Computed properties of Hf2Zr2VGe5 (R-3m)

Hf2Zr2VGe5 was derived from Hf2Zr2VC5 (R-3m; itself made from Zr4WC5 by substitution) by replacing C by Ge.

We optimised the atoms and lattice with plane-wave PBE in VASP, keeping the symmetry. For comparison we relaxed it with the machine-learned potential PET-OMAD-S.

Computing times, on virtual CPUs of a shared server
Method | k-points | One run
PBE (VASP) | 9×9×9 | 3.1 min on 16 CPUs
r2SCAN (VASP) | 9×9×9 | 9.9 min on 8 CPUs
PET-OMAD-S | n/a | under 1 s on 1 CPU
One run is the wall time to compute the 10-atom cell from scratch, at fixed geometry with those k-points, plus any analysis of its bands, orbitals and charges, which differs between methods.

The density of states is a broadened average over interpolated bands, and can be 20% or more from the value at the Fermi level itself.

data_Hf2Zr2VGe5
_symmetry_space_group_name_H-M 'R-3m'
_symmetry_Int_Tables_number 166
_cell_length_a 3.836
_cell_length_b 3.836
_cell_length_c 45.53
_cell_angle_alpha 90
_cell_angle_beta 90
_cell_angle_gamma 120
loop_
_atom_site_label
_atom_site_fract_x
_atom_site_fract_y
_atom_site_fract_z
Ge1 0 0 0.4022
Ge2 0 0 0
Ge3 0 0 0.1942
V1 0 0 0.5
Zr1 0 0 0.1038
Hf1 0 0 0.2989

Property | Method and value
Formation energy (eV/atom) | PBE gives −0.514, PET-OMAD-S gives −0.589
Volume per atom (Å³) | PBE gives 19.34, PET-OMAD-S gives 18.60
Bulk modulus (GPa) | PET-OMAD-S gives 122
Density of states at E_F (states/eV per atom) | PBE gives 0.48

It has no band gap in PBE.

At 0 K, PET-OMAD-S finds it unstable, with imaginary vibration in a supercell of 40 atoms (down to 90i cm⁻¹).